Relaxed structures: SrCuGe

In SrCuGe, every Ge atom was replaced by Si, Sn or Pb. Each began in the structure of SrCuGe, and the atoms and the lattice relaxed within its symmetry.

SrCuGe (P63/mmc), relaxed in LDA (GPAW):
{"group": "P6_3/mmc", "cell": {"a": 4.109, "c": 9.019}, "sites": [["Cu", "2c", "1/3", "2/3", 0.25], ["Ge", "2d", "1/3", "2/3", 0.75], ["Sr", "2a", 0, 0, 0]]}

SrCuGe (P63/mmc), relaxed in optB88-vdW (CP2K):
{"group": "P6_3/mmc", "cell": {"a": 4.242, "c": 9.324}, "sites": [["Cu", "2c", "1/3", "2/3", 0.25], ["Ge", "2d", "1/3", "2/3", 0.75], ["Sr", "2a", 0, 0, 0]]}

SrCuSi (P63/mmc), relaxed in PBEsol (our DFT code):
{"group": "P6_3/mmc", "cell": {"a": 4.054, "c": 9.271}, "sites": [["Cu", "2c", "1/3", "2/3", 0.25], ["Si", "2d", "1/3", "2/3", 0.75], ["Sr", "2a", 0, 0, 0]]}

SrCuSi (P63/mmc), relaxed in LDA (GPAW):
{"group": "P6_3/mmc", "cell": {"a": 4.027, "c": 9.119}, "sites": [["Cu", "2c", "1/3", "2/3", 0.25], ["Si", "2d", "1/3", "2/3", 0.75], ["Sr", "2a", 0, 0, 0]]}

SrCuSn (P63/mmc), relaxed in LDA (GPAW):
{"group": "P6_3/mmc", "cell": {"a": 4.383, "c": 9.041}, "sites": [["Cu", "2c", "1/3", "2/3", 0.25], ["Sn", "2d", "1/3", "2/3", 0.75], ["Sr", "2a", 0, 0, 0]]}

SrCuSn (P63/mmc), relaxed in optB88-vdW (CP2K):
{"group": "P6_3/mmc", "cell": {"a": 4.564, "c": 9.235}, "sites": [["Cu", "2c", "1/3", "2/3", 0.25], ["Sn", "2d", "1/3", "2/3", 0.75], ["Sr", "2a", 0, 0, 0]]}

SrCuPb (P63/mmc), unstable to distortion according to a learned potential, relaxed in LDA (GPAW):
{"group": "P6_3/mmc", "cell": {"a": 4.542, "c": 8.561}, "sites": [["Cu", "2c", "1/3", "2/3", 0.25], ["Pb", "2d", "1/3", "2/3", 0.75], ["Sr", "2a", 0, 0, 0]]}

SrCuSn (P63/mmc), held on the lattice of SrCuGe, relaxed in PBEsol (our DFT code):
{"group": "P6_3/mmc", "cell": {"a": 4.139, "c": 9.205}, "sites": [["Cu", "2c", "1/3", "2/3", 0.25], ["Sn", "2d", "1/3", "2/3", 0.75], ["Sr", "2a", 0, 0, 0]]}

SrCuSn (P63/mmc), held on the lattice of SrCuGe, relaxed in LDA (GPAW):
{"group": "P6_3/mmc", "cell": {"a": 4.109, "c": 9.018}, "sites": [["Cu", "2c", "1/3", "2/3", 0.25], ["Sn", "2d", "1/3", "2/3", 0.75], ["Sr", "2a", 0, 0, 0]]}
